Relaxed structures: Pb6SSe4Te

One point defect at a time was put into Pb6SSe4Te: Te-on-Se antisite (site 4 of 4); S interstitial; Li interstitial. The perfect cell has 36 atoms. Its lattice was held, and the atoms relaxed.

Pb6SSe4Te (P1), relaxed in PBEsol:
36
Lattice="1.9865 4.3332 -8.442 7.4538 2.1666 8.443 9.4403 -6.4999 0.0011" pbc="T T T"
Pb 7.88 -0.006 -7.066
Te 10.966 0.003 -6.296
Pb 4.614 2.164 -5.619
S 7.482 2.171 -4.854
Pb 10.335 -2.165 -4.141
Pb 10.335 2.169 -4.141
Se 13.42 -2.165 -3.496
Se 3.98 0.002 -3.497
Pb 6.956 -0.005 -2.93
Pb 6.956 4.329 -2.93
Se 9.927 -4.331 -2.085
Se 9.927 0.003 -2.085
Se 9.927 4.336 -2.085
Pb 12.938 -0.003 -1.442
Pb 3.498 2.164 -1.443
Se 6.433 -2.164 -0.665
Se 15.873 0.002 -0.664
Se 6.433 2.169 -0.665
Pb 9.436 -2.168 -0.104
Pb 9.436 2.166 -0.104
Se 12.396 -2.165 0.72
Se 2.956 0.002 0.719
Se 12.396 2.168 0.72
Pb 15.334 -2.173 1.377
Pb 5.893 -0.006 1.376
Te 8.979 0.003 2.146
Te 8.979 4.336 2.146
Pb 12.068 -4.336 2.824
Pb 12.068 -0.003 2.824
S 14.936 0.004 3.589
S 5.495 2.171 3.588
Pb 8.349 2.169 4.301
Se 11.434 -2.165 4.946
Pb 14.409 -2.171 5.513
Pb 10.951 -0.003 7
Pb 7.45 2.166 8.338

A neutral Te-on-Se antisite (site 4 of 4) in Pb6SSe4Te (P1), 36-atom cell, relaxed in PBEsol:
36
Lattice="1.9865 4.3332 -8.442 7.4538 2.1666 8.443 9.4403 -6.4999 0.0011" pbc="T T T"
Pb 7.873 -0.015 -7.031
Pb 4.638 2.165 -5.604
S 7.507 2.168 -4.867
Pb 10.347 -2.166 -4.137
Pb 10.339 2.174 -4.15
Se 13.415 -2.205 -3.469
Se 3.983 0.003 -3.507
Pb 6.961 0.013 -2.899
Pb 6.953 4.319 -2.882
Se 9.92 -4.337 -2.105
Se 9.927 0.004 -2.105
Se 9.903 4.335 -2.103
Pb 12.953 0.062 -1.48
Pb 3.503 2.104 -1.46
Se 6.369 -2.164 -0.69
Se 15.883 0.006 -0.681
Se 6.444 2.161 -0.678
Pb 9.317 -2.171 -0.147
Pb 9.446 2.161 -0.106
Te 12.368 -2.165 0.707
Se 2.962 -0.006 0.723
Se 12.405 2.174 0.693
Pb 15.406 -2.161 1.436
Pb 5.888 0.004 1.412
Te 8.979 -4.33 2.13
Te 8.986 -0.001 2.124
Te 9.036 4.334 2.145
Pb 12.053 -4.409 2.904
Pb 12.066 0.074 2.895
S 14.956 0.002 3.562
S 5.503 2.169 3.567
Pb 8.338 2.161 4.294
Se 11.448 -2.128 4.897
Pb 14.405 -2.168 5.526
Pb 10.919 -0.004 7.014
Pb 7.457 2.172 8.334

A neutral Te-on-Se antisite (site 4 of 4) in Pb6SSe4Te (P1), 36-atom cell, relaxed in r2SCAN:
36
Lattice="2.0068 4.3853 -8.6016 7.5551 2.1926 8.6086 9.5619 -6.5779 0.007" pbc="T T T"
Pb 7.966 -0.023 -7.242
Te 11.088 -0.001 -6.402
Pb 4.66 2.192 -5.742
S 7.59 2.191 -4.88
Pb 10.427 -2.193 -4.213
Pb 10.415 2.199 -4.229
Se 4.084 0.002 -3.553
Se 13.628 -2.221 -3.52
Pb 7.051 0.018 -3.002
Pb 7.05 4.374 -2.978
Se 10.064 -4.388 -2.114
Se 10.074 0.003 -2.117
Se 10.053 4.388 -2.114
Pb 13.119 0.05 -1.514
Pb 3.551 2.147 -1.527
Se 6.532 2.184 -0.658
Se 6.461 -2.193 -0.643
Se 16.089 0.005 -0.643
Pb 9.457 -2.197 -0.131
Pb 9.573 2.184 -0.102
Te 12.559 -2.191 0.738
Se 12.584 2.207 0.723
Se 3.015 -0.006 0.751
Pb 5.96 0.016 1.349
Pb 15.622 -2.181 1.387
Te 9.079 0.006 2.193
Te 9.144 4.384 2.212
Pb 12.173 -4.468 2.935
Pb 12.171 0.065 2.957
S 15.143 -0.006 3.695
S 5.57 2.195 3.707
Pb 8.397 2.186 4.383
Se 11.637 -2.154 5.028
Pb 14.595 -2.192 5.578
Pb 11.093 -0.012 7.14
Pb 7.56 2.199 8.498

A neutral S interstitial in Pb6SSe4Te (P1), 36-atom cell, relaxed in PBEsol:
37
Lattice="1.9865 4.3332 -8.442 7.4538 2.1666 8.443 9.4403 -6.4999 0.0011" pbc="T T T"
Pb 7.846 0.014 -7.046
Pb 4.564 2.16 -5.596
S 7.444 2.143 -4.78
Pb 10.356 -2.164 -4.133
Pb 10.335 2.175 -4.101
Se 13.42 -2.202 -3.504
Se 4.081 -0.01 -3.471
Pb 6.977 0.003 -2.842
Pb 6.853 4.011 -2.707
Se 9.956 -4.295 -2.076
Se 9.976 -0.002 -2.088
Se 9.955 4.303 -2.039
Pb 12.933 0.035 -1.467
Pb 3.474 2.156 -1.369
Se 15.907 0.242 -0.814
Se 6.466 -2.196 -0.744
Se 6.422 1.947 -0.626
Pb 9.474 -2.141 -0.078
Pb 9.413 2.131 -0.063
Se 12.386 -2.134 0.675
Se 2.909 -0.034 0.703
Se 12.373 2.155 0.693
Pb 15.361 -1.769 1.274
Pb 5.872 -0.271 1.372
Te 8.937 -4.317 2.118
Te 8.929 4.317 2.143
Te 8.938 0.01 2.179
S 5.382 2.256 2.454
Pb 11.977 -4.331 2.791
Pb 12.027 0.008 2.824
S 14.977 0.066 3.405
Pb 8.573 2.163 4.429
S 5.729 2.046 4.477
Se 11.404 -2.146 4.891
Pb 14.367 -1.97 5.57
Pb 10.915 -0.035 7.03
Pb 7.452 2.177 8.343

A neutral S interstitial in Pb6SSe4Te (P1), 36-atom cell, relaxed in r2SCAN:
37
Lattice="2.0068 4.3853 -8.6016 7.5551 2.1926 8.6086 9.5619 -6.5779 0.007" pbc="T T T"
Pb 7.915 -0.001 -7.189
Te 10.985 0.021 -6.456
Pb 4.628 2.204 -5.665
S 7.549 2.237 -4.829
Pb 10.456 -2.199 -4.223
Pb 10.436 2.216 -4.177
Se 13.612 -2.226 -3.606
Se 4.198 -0.021 -3.592
Pb 7.068 0.015 -2.88
Pb 6.947 4.079 -2.782
Se 10.113 -4.35 -2.107
Se 10.123 -0.01 -2.138
Se 10.094 4.36 -2.074
Pb 13.074 0.035 -1.444
Pb 3.511 2.198 -1.36
Se 16.086 0.267 -0.752
Se 6.538 -2.211 -0.746
Se 6.533 1.937 -0.699
Pb 9.599 -2.169 -0.086
Pb 9.55 2.153 -0.066
Se 12.558 -2.18 0.648
Se 2.959 -0.035 0.664
Se 12.524 2.175 0.668
Pb 15.564 -1.824 1.346
Pb 5.957 -0.173 1.358
Te 9.065 0.009 2.219
Te 9.065 4.359 2.182
S 5.297 2.321 2.598
Pb 12.012 -4.373 2.905
Pb 12.19 -0.004 2.931
S 15.173 -0.004 3.445
S 5.91 2.045 4.535
Pb 8.755 2.184 4.512
Se 11.598 -2.187 4.972
Pb 14.552 -2.059 5.758
Pb 11.052 -0.032 7.215
Pb 7.561 2.209 8.505

A neutral Li interstitial in Pb6SSe4Te (P1), 36-atom cell, relaxed in PBEsol:
37
Lattice="1.9865 4.3332 -8.442 7.4538 2.1666 8.443 9.4403 -6.4999 0.0011" pbc="T T T"
Pb 7.906 -0.003 -6.976
Pb 4.575 2.141 -5.574
S 7.468 2.12 -4.884
Pb 10.373 2.159 -4.156
Pb 10.393 -2.179 -4.142
Se 13.428 -2.178 -3.525
Se 4.017 0.012 -3.472
Pb 6.971 4.327 -2.877
Pb 6.968 0.023 -2.787
Se 9.924 -4.304 -2.081
Se 9.936 -0.02 -2.137
Se 9.935 4.323 -2.113
Pb 12.936 0.012 -1.466
Pb 3.542 2.203 -1.346
Se 15.882 0.054 -0.768
Se 6.443 -2.219 -0.733
Se 6.462 2.172 -0.67
Pb 9.595 2.145 -0.169
Pb 9.433 -2.147 -0.084
Se 12.36 -2.127 0.698
Se 2.917 -0.032 0.686
Se 12.438 2.158 0.697
Pb 15.203 -1.815 1.376
Pb 5.752 -0.343 1.407
Li 7.153 2.169 1.784
Te 9.01 -4.339 2.12
Te 8.927 0.036 2.129
Te 8.929 4.302 2.104
Pb 12.143 -4.349 2.835
Pb 12.035 0.041 2.88
S 14.936 0.044 3.538
S 5.538 2.16 3.551
Pb 8.525 2.195 4.488
Se 11.43 -2.17 4.888
Pb 14.448 -2.18 5.461
Pb 10.963 -0.05 7.018
Pb 7.439 2.16 8.339

A neutral Li interstitial in Pb6SSe4Te (P1), 36-atom cell, relaxed in r2SCAN:
37
Lattice="2.0068 4.3853 -8.6016 7.5551 2.1926 8.6086 9.5619 -6.5779 0.007" pbc="T T T"
Pb 7.999 -0.001 -7.086
Pb 4.614 2.167 -5.663
S 7.543 2.137 -4.994
Pb 10.545 -2.204 -4.208
Pb 10.522 2.189 -4.236
Se 13.598 -2.205 -3.586
Se 4.066 0.005 -3.545
Pb 7.068 4.392 -2.92
Pb 7.059 0.04 -2.796
Se 10.058 -0.013 -2.174
Se 10.058 4.378 -2.152
Se 10.042 -4.365 -2.127
Pb 13.117 0.019 -1.491
Pb 3.621 2.234 -1.346
Se 16.083 0.046 -0.781
Se 6.515 -2.231 -0.732
Se 6.542 2.188 -0.693
Pb 9.741 2.177 -0.164
Pb 9.581 -2.176 -0.079
Se 12.531 -2.157 0.707
Se 2.966 -0.03 0.706
Se 12.591 2.184 0.706
Pb 15.4 -1.784 1.405
Pb 5.825 -0.4 1.44
Li 7.19 2.194 1.825
Te 9.024 4.348 2.148
Te 9.104 -4.39 2.16
Te 9.024 0.042 2.161
Pb 12.306 -4.406 2.898
Pb 12.177 0.043 2.953
S 15.11 0.029 3.584
S 5.58 2.2 3.637
Pb 8.669 2.219 4.59
Se 11.577 -2.19 4.99
Pb 14.661 -2.221 5.553
Pb 11.129 -0.063 7.164
Pb 7.567 2.184 8.513
